Relaxed structures: In3AlP2Sb2

Biaxial strain was applied to In3AlP2Sb2 in the (10-10) plane. Positive strain is tensile. Indices refer to the conventional cell of the ordered crystal (P3m1). The atoms and the rest of the lattice relaxed, so that the only stress is the imposed one.

In3AlP2Sb2 (P3m1), relaxed in LAK (VASP):
{"group": "P3m1", "cell": {"a": 4.379, "c": 14.545}, "sites": [["Al", "1b", "1/3", "2/3", 0.0031], ["In", "1b", "1/3", "2/3", 0.5018], ["In", "1c", "2/3", "1/3", 0.2223], ["In", "1c", "2/3", "1/3", 0.7792], ["P", "1b", "1/3", "2/3", 0.1669], ["P", "1c", "2/3", "1/3", 0.9581], ["Sb", "1b", "1/3", "2/3", 0.6985], ["Sb", "1c", "2/3", "1/3", 0.4211]]}

In3AlP2Sb2 (P3m1), -1% biaxial strain in the (10-10) plane, relaxed in r2SCAN (VASP):
{"group": "Cm", "cell": {"a": 7.533, "b": 4.269, "c": 14.17, "beta": 90.06}, "sites": [["Al", "2a", 0.3319, 0, 0.0019], ["In", "2a", 0.1663, 0.5, 0.7787], ["In", "2a", 0.1676, 0.5, 0.2226], ["In", "2a", 0.3336, 0, 0.5013], ["P", "2a", 0.1648, 0.5, 0.9586], ["P", "2a", 0.336, 0, 0.1688], ["Sb", "2a", 0.1637, 0.5, 0.4213], ["Sb", "2a", 0.3361, 0, 0.6978]]}

In3AlP2Sb2 (P3m1), -1% biaxial strain in the (10-10) plane, relaxed in PBEsol (VASP):
{"group": "Cm", "cell": {"a": 7.502, "b": 4.251, "c": 14.083, "beta": 90.05}, "sites": [["Al", "2a", 0.3317, 0, 0.0008], ["In", "2a", 0.1673, 0.5, 0.7795], ["In", "2a", 0.168, 0.5, 0.2218], ["In", "2a", 0.3325, 0, 0.5014], ["P", "2a", 0.1643, 0.5, 0.9594], ["P", "2a", 0.3365, 0, 0.1691], ["Sb", "2a", 0.1628, 0.5, 0.4209], ["Sb", "2a", 0.3368, 0, 0.6981]]}

In3AlP2Sb2 (P3m1), -0.5% biaxial strain in the (10-10) plane, relaxed in r2SCAN (VASP):
{"group": "Cm", "cell": {"a": 7.503, "b": 4.291, "c": 14.241, "beta": 90.03}, "sites": [["Al", "2a", 0.3326, 0, 0.002], ["In", "2a", 0.1659, 0.5, 0.7787], ["In", "2a", 0.167, 0.5, 0.223], ["In", "2a", 0.334, 0, 0.5015], ["P", "2a", 0.1657, 0.5, 0.9582], ["P", "2a", 0.3346, 0, 0.1684], ["Sb", "2a", 0.1655, 0.5, 0.4214], ["Sb", "2a", 0.3345, 0, 0.6977]]}

In3AlP2Sb2 (P3m1), -0.5% biaxial strain in the (10-10) plane, relaxed in PBEsol (VASP):
{"group": "Cm", "cell": {"a": 7.472, "b": 4.273, "c": 14.154, "beta": 90.03}, "sites": [["Al", "2a", 0.3325, 0, 0.001], ["In", "2a", 0.1665, 0.5, 0.7795], ["In", "2a", 0.1673, 0.5, 0.2221], ["In", "2a", 0.3334, 0, 0.5016], ["P", "2a", 0.1654, 0.5, 0.9591], ["P", "2a", 0.3349, 0, 0.1688], ["Sb", "2a", 0.1651, 0.5, 0.4209], ["Sb", "2a", 0.3348, 0, 0.6979]]}

In3AlP2Sb2 (P3m1), -0.5% biaxial strain in the (10-10) plane, relaxed in LAK (VASP):
{"group": "Cm", "cell": {"a": 7.609, "b": 4.357, "c": 14.474, "beta": 90.1}, "sites": [["Al", "2a", 0.3332, 0, 0.0031], ["In", "2a", 0.1627, 0.5, 0.7792], ["In", "2a", 0.1667, 0.5, 0.2221], ["In", "2a", 0.3372, 0, 0.5015], ["P", "2a", 0.1664, 0.5, 0.9584], ["P", "2a", 0.3341, 0, 0.1672], ["Sb", "2a", 0.1688, 0.5, 0.4211], ["Sb", "2a", 0.331, 0, 0.6984]]}

In3AlP2Sb2 (P3m1), +0.5% biaxial strain in the (10-10) plane, relaxed in r2SCAN (VASP):
{"group": "Cm", "cell": {"a": 7.434, "b": 4.334, "c": 14.384, "beta": 90.04}, "sites": [["Al", "2a", 0.1657, 0.5, 0.0024], ["In", "2a", 0.1674, 0.5, 0.5019], ["In", "2a", 0.3331, 0, 0.7789], ["In", "2a", 0.3335, 0, 0.2236], ["P", "2a", 0.1677, 0.5, 0.1679], ["P", "2a", 0.3321, 0, 0.9576], ["Sb", "2a", 0.1683, 0.5, 0.6975], ["Sb", "2a", 0.3321, 0, 0.4212]]}

In3AlP2Sb2 (P3m1), +0.5% biaxial strain in the (10-10) plane, relaxed in PBEsol (VASP):
{"group": "Cm", "cell": {"a": 7.405, "b": 4.316, "c": 14.297, "beta": 90.03}, "sites": [["Al", "2a", 0.3341, 0, 0.9986], ["In", "2a", 0.1661, 0.5, 0.7774], ["In", "2a", 0.1668, 0.5, 0.2203], ["In", "2a", 0.3332, 0, 0.498], ["P", "2a", 0.1679, 0.5, 0.0416], ["P", "2a", 0.3319, 0, 0.8316], ["Sb", "2a", 0.1682, 0.5, 0.5792], ["Sb", "2a", 0.3318, 0, 0.3023]]}

In3AlP2Sb2 (P3m1), +0.5% biaxial strain in the (10-10) plane, relaxed in LAK (VASP):
{"group": "Cm", "cell": {"a": 7.55, "b": 4.401, "c": 14.62, "beta": 90.06}, "sites": [["Al", "2a", 0.1659, 0.5, 0.0033], ["In", "2a", 0.1701, 0.5, 0.5019], ["In", "2a", 0.3308, 0, 0.7794], ["In", "2a", 0.3327, 0, 0.2227], ["P", "2a", 0.167, 0.5, 0.1667], ["P", "2a", 0.3326, 0, 0.9578], ["Sb", "2a", 0.1661, 0.5, 0.6983], ["Sb", "2a", 0.3348, 0, 0.421]]}

In3AlP2Sb2 (P3m1), +1% biaxial strain in the (10-10) plane, relaxed in r2SCAN (VASP):
{"group": "Cm", "cell": {"a": 7.407, "b": 4.355, "c": 14.456, "beta": 90.06}, "sites": [["Al", "2a", 0.1651, 0.5, 0.0025], ["In", "2a", 0.1672, 0.5, 0.5021], ["In", "2a", 0.3333, 0, 0.779], ["In", "2a", 0.3338, 0, 0.2237], ["P", "2a", 0.1689, 0.5, 0.1677], ["P", "2a", 0.3313, 0, 0.9574], ["Sb", "2a", 0.1698, 0.5, 0.6975], ["Sb", "2a", 0.3306, 0, 0.4212]]}

In3AlP2Sb2 (P3m1), +1% biaxial strain in the (10-10) plane, relaxed in PBEsol (VASP):
{"group": "Cm", "cell": {"a": 7.377, "b": 4.337, "c": 14.368, "beta": 90.04}, "sites": [["Al", "2a", 0.1653, 0.5, 0.0016], ["In", "2a", 0.1664, 0.5, 0.5022], ["In", "2a", 0.3336, 0, 0.7798], ["In", "2a", 0.3342, 0, 0.2229], ["P", "2a", 0.1694, 0.5, 0.1681], ["P", "2a", 0.3312, 0, 0.9581], ["Sb", "2a", 0.1698, 0.5, 0.6976], ["Sb", "2a", 0.3301, 0, 0.4208]]}

In3AlP2Sb2 (P3m1), +1% biaxial strain in the (10-10) plane, relaxed in LAK (VASP):
{"group": "Cm", "cell": {"a": 7.526, "b": 4.422, "c": 14.692, "beta": 90.07}, "sites": [["Al", "2a", 0.1653, 0.5, 0.0034], ["In", "2a", 0.1708, 0.5, 0.502], ["In", "2a", 0.331, 0, 0.7794], ["In", "2a", 0.3319, 0, 0.223], ["P", "2a", 0.1672, 0.5, 0.1664], ["P", "2a", 0.3321, 0, 0.9575], ["Sb", "2a", 0.1675, 0.5, 0.6982], ["Sb", "2a", 0.3342, 0, 0.4211]]}

In3AlP2Sb2 (P3m1), +1% biaxial strain in the (10-10) plane, other dimensions held, relaxed in r2SCAN (VASP):
{"group": "Cm", "cell": {"a": 7.469, "b": 4.355, "c": 14.456, "beta": 90.0}, "sites": [["Al", "2a", 0.1657, 0.5, 0.0025], ["In", "2a", 0.1673, 0.5, 0.5018], ["In", "2a", 0.333, 0, 0.7786], ["In", "2a", 0.3334, 0, 0.2237], ["P", "2a", 0.1677, 0.5, 0.1678], ["P", "2a", 0.3323, 0, 0.9573], ["Sb", "2a", 0.1683, 0.5, 0.6977], ["Sb", "2a", 0.3322, 0, 0.4215]]}

In3AlP2Sb2 (P3m1), +1% biaxial strain in the (10-10) plane, other dimensions held, relaxed in PBEsol (VASP):
{"group": "Cm", "cell": {"a": 7.438, "b": 4.337, "c": 14.368, "beta": 90.0}, "sites": [["Al", "2a", 0.1659, 0.5, 0.0016], ["In", "2a", 0.1668, 0.5, 0.5019], ["In", "2a", 0.3332, 0, 0.7795], ["In", "2a", 0.3337, 0, 0.2227], ["P", "2a", 0.168, 0.5, 0.1683], ["P", "2a", 0.3322, 0, 0.9581], ["Sb", "2a", 0.1683, 0.5, 0.6978], ["Sb", "2a", 0.3318, 0, 0.4211]]}

In3AlP2Sb2 (P3m1), +1% biaxial strain in the (10-10) plane, other dimensions held, relaxed in LAK (VASP):
{"group": "Cm", "cell": {"a": 7.584, "b": 4.422, "c": 14.692, "beta": 90.0}, "sites": [["Al", "2a", 0.1656, 0.5, 0.0034], ["In", "2a", 0.1694, 0.5, 0.5016], ["In", "2a", 0.3319, 0, 0.7794], ["In", "2a", 0.3323, 0, 0.2228], ["P", "2a", 0.1667, 0.5, 0.1665], ["P", "2a", 0.3325, 0, 0.9576], ["Sb", "2a", 0.1673, 0.5, 0.6984], ["Sb", "2a", 0.3342, 0, 0.4212]]}
